Relaxed structures: MgLaNO

In MgLaNO, one Mg atom in 8 was replaced by Al or Au. All runs used one cell of 32 atoms, in which the atoms and the lattice relaxed.

Al substituting for Mg in MgLaNO (Pmc21), 1 in 8, relaxed in r2SCAN:
32
Lattice="0 5.9586 5.4901 0 -5.9827 5.5175 7.8483 -0.012 5.5038" pbc="T T T"
N 0.225 1.115 2.558
La 0.034 -1.283 2.751
O 1.962 2.388 4.582
N 3.918 -1.082 5.25
N 0.006 -1.082 5.25
La 0.005 -4.672 5.517
La 0.035 1.25 5.544
La 3.889 1.25 5.544
Mg 1.962 4.142 5.548
Mg 1.962 -1.875 5.589
O 1.962 3.567 7.439
O 1.962 -2.491 7.495
O 5.881 -2.324 7.538
O 5.892 3.646 7.524
N 3.97 1.023 8.037
N 3.699 -4.867 8.076
La 3.89 4.675 8.241
La 0.002 -1.302 8.309
La 3.922 -1.302 8.309
Mg 1.962 1.787 8.324
Al 1.962 -4.103 8.357
Mg 5.839 -4.135 8.365
Mg 5.934 1.835 8.352
O 1.962 2.293 10.216
O 5.838 -3.703 10.293
O 5.935 2.268 10.279
N 3.928 -1.049 10.801
N 7.845 4.922 10.788
La 3.919 1.287 11.007
Mg 5.886 -1.869 11.101
Mg 5.887 4.101 11.088
N 7.802 1.011 13.541

Al substituting for Mg in MgLaNO (Pmc21), 1 in 8, relaxed in PBEsol:
32
Lattice="0 5.9114 5.4172 0 -5.9374 5.4467 7.8915 -0.013 5.4319" pbc="T T T"
N 0.222 1.109 2.521
La 0.033 -1.281 2.7
O 1.973 2.336 4.554
N 0.006 -1.078 5.186
N 3.94 -1.078 5.186
La 0.005 -4.632 5.427
Mg 1.973 -1.846 5.506
La 0.036 1.25 5.459
La 3.909 1.25 5.459
Mg 1.973 4.125 5.465
O 1.973 -2.443 7.425
O 1.973 3.569 7.369
O 5.915 -2.279 7.465
O 5.922 3.645 7.451
N 3.989 1.021 7.937
N 3.724 -4.828 7.968
La 3.913 4.63 8.117
Al 1.973 -4.084 8.243
Mg 5.871 -4.119 8.245
La 0.002 -1.302 8.18
La 3.943 -1.302 8.18
Mg 1.973 1.758 8.206
Mg 5.966 1.805 8.23
O 1.973 2.246 10.109
O 5.87 -3.707 10.184
O 5.967 2.218 10.17
N 7.888 4.874 10.644
N 3.95 -1.051 10.658
La 3.94 1.28 10.845
Mg 5.918 -1.844 10.944
Mg 5.919 4.08 10.929
N 7.849 1.008 13.369

Au substituting for Mg in MgLaNO (Pmc21), 1 in 8, spin-polarized, relaxed in r2SCAN:
32
Lattice="0 6.2647 5.331 0 -6.1927 5.25 8.0834 0.036 5.2905" pbc="T T T"
Au 2.021 1.32 2.486
N 4.103 -1.128 5.033
La 0.046 -4.879 5.086
N 0.029 5.089 5.122
Mg 2.021 -1.953 5.224
La 4.047 1.324 5.206
Mg 2.021 4.278 5.515
O 2.021 2.291 5.603
O 2.021 -1.975 7.182
O 6.061 -2.285 7.274
O 6.064 3.944 7.314
O 2.021 4.149 7.533
N 4.128 -4.972 7.71
N 4.127 1.181 7.747
Mg 2.021 2.133 7.747
La 0.016 -1.266 7.845
La 4.026 -1.266 7.845
N 7.997 1.257 7.75
Mg 6.075 -4.139 7.941
La 8.039 -1.195 7.87
La 4.086 5.034 7.911
Mg 6.05 2.09 7.981
O 2.021 2.439 9.811
O 6.083 -3.812 9.927
O 6.042 2.416 9.967
N 8.022 -1.092 10.323
N 4.013 -1.103 10.372
La 3.996 1.386 10.417
La 8.079 1.36 10.497
Mg 6.044 -1.948 10.611
Mg 6.081 4.281 10.651
N 7.998 1.217 13.038

Au substituting for Mg in MgLaNO (Pmc21), 1 in 8, spin-polarized, relaxed in PBEsol (doubtful):
32
Lattice="0 6.2136 5.2651 0 -6.1442 5.1877 8.092 0.0347 5.2264" pbc="T T T"
Au 2.023 1.296 2.459
La 0.048 -4.836 5.021
N 4.105 -1.099 4.98
Mg 2.023 -1.922 5.147
La 4.047 1.322 5.134
N 0.025 5.072 5.062
Mg 2.023 4.266 5.424
O 2.023 2.27 5.52
O 2.023 -1.975 7.115
O 6.066 -2.255 7.205
O 6.072 3.924 7.243
O 2.023 4.117 7.456
N 4.103 -4.936 7.63
Mg 2.023 2.094 7.649
La 0.018 -1.272 7.738
La 4.028 -1.272 7.738
N 4.127 1.164 7.657
N 8.035 1.243 7.668
Mg 6.076 -4.126 7.834
La 8.053 -1.207 7.766
La 4.085 4.972 7.804
Mg 6.062 2.053 7.872
O 2.023 2.402 9.701
O 6.089 -3.804 9.828
O 6.049 2.375 9.867
N 4.021 -1.073 10.25
N 8.033 -1.065 10.207
La 3.998 1.378 10.286
La 8.091 1.356 10.361
Mg 6.051 -1.913 10.467
Mg 6.087 4.266 10.506
N 8.011 1.198 12.884
